In7GaAs5Sb3 (R3m)

The starting structure is that of InAs (F-43m), with 1/8 of the In replaced by Ga and 3/8 of the As replaced by Sb in one ordered arrangement.

How was it computed?
The geometry is from r2SCAN (our DFT code, 500 eV cutoff) under symmetry constraints. Values from PBEsol (our DFT code) and the machine-learned potential PET-MAD-S 1.6 follow a separate relaxation.

Computing times, on virtual CPUs of a shared AMD EPYC server
Method | k-points | One run
r2SCAN (our DFT code) | 7×7×7 | 4.8 min on 2 CPUs
r2SCAN (VASP) | 7×7×7 | not given
PBEsol (our DFT code) | 7×7×7 | 2.5 min on 2 CPUs
r2SCAN+rVV10+SOC (our DFT code) | 7×7×7 | 2.5 min on 12 CPUs
TASK (VASP) | 7×7×7 | not given
HSE06 (our DFT code) | 4×4×4 | 1.7 min on 8 CPUs
PET-MAD-S 1.6 | n/a | under 1 s on 1 CPU
One run is the wall time to compute the 16-atom cell from scratch, at fixed geometry with those k-points, plus any analysis of its bands, orbitals and charges, which differs between methods.

Where are the atoms?
data_In7GaAs5Sb3
_symmetry_space_group_name_H-M 'R3m'
_symmetry_Int_Tables_number 160
_cell_length_a 4.401
_cell_length_b 4.401
_cell_length_c 86.379
_cell_angle_alpha 90
_cell_angle_beta 90
_cell_angle_gamma 120
loop_
_atom_site_label
_atom_site_fract_x
_atom_site_fract_y
_atom_site_fract_z
Ga1 0 0 0.8452
As1 0 0 0.9998
As2 0 0 0.7521
As3 0 0 0.1259
As4 0 0 0.8737
As5 0 0 0.2474
In1 0 0 0.3429
In2 0 0 0.7216
In3 0 0 0.0952
In4 0 0 0.469
In5 0 0 0.2167
In6 0 0 0.5905
In7 0 0 0.9692
Sb1 0 0 0.3756
Sb2 0 0 0.5019
Sb3 0 0 0.6233

What does the calculation predict?
Formation energy (eV/atom): r2SCAN gives −0.316, PBEsol gives −0.139, PET-MAD-S 1.6 gives −0.312
Volume per atom (Å³): r2SCAN gives 30.19, PBEsol gives 29.81, PET-MAD-S 1.6 gives 30.03
Bulk modulus (GPa): PET-MAD-S 1.6 gives 51
Highest TO phonon at Γ (cm⁻¹): PBEsol gives 241, PET-MAD-S 1.6 gives 244

It has no band gap in r2SCAN.

What is known of its stability?
At 0 K, PBEsol finds no imaginary vibration at the zone centre.